Relaxed structures: Co2PtNi

Biaxial strain was applied to Co2PtNi in the (001) plane. Positive strain is tensile. The atoms and the rest of the lattice relaxed, so that the only stress is the imposed one.

Co2PtNi (P4/mmm), -0.8% biaxial strain in the (001) plane, spin-polarized, relaxed in PBEsol (VASP):
{"group": "P4/mmm", "cell": {"a": 3.55, "c": 3.683}, "sites": [["Co", "2e", 0, 0.5, 0.5], ["Ni", "1a", 0, 0, 0], ["Pt", "1c", 0.5, 0.5, 0]]}

Co2PtNi (P4/mmm), -1.6% biaxial strain in the (001) plane, spin-polarized, relaxed in PBEsol (VASP):
{"group": "P4/mmm", "cell": {"a": 3.521, "c": 3.714}, "sites": [["Co", "2e", 0, 0.5, 0.5], ["Ni", "1a", 0, 0, 0], ["Pt", "1c", 0.5, 0.5, 0]]}

Co2PtNi (P4/mmm), -2.4% biaxial strain in the (001) plane, spin-polarized, relaxed in PBEsol (VASP):
{"group": "P4/mmm", "cell": {"a": 3.492, "c": 3.745}, "sites": [["Co", "2e", 0, 0.5, 0.5], ["Ni", "1a", 0, 0, 0], ["Pt", "1c", 0.5, 0.5, 0]]}

Co2PtNi (P4/mmm), -2.4% biaxial strain in the (001) plane, other dimensions held, spin-polarized, relaxed in PBEsol (VASP):
{"group": "P4/mmm", "cell": {"a": 3.492, "c": 3.652}, "sites": [["Co", "2e", 0, 0.5, 0.5], ["Ni", "1a", 0, 0, 0], ["Pt", "1c", 0.5, 0.5, 0]]}
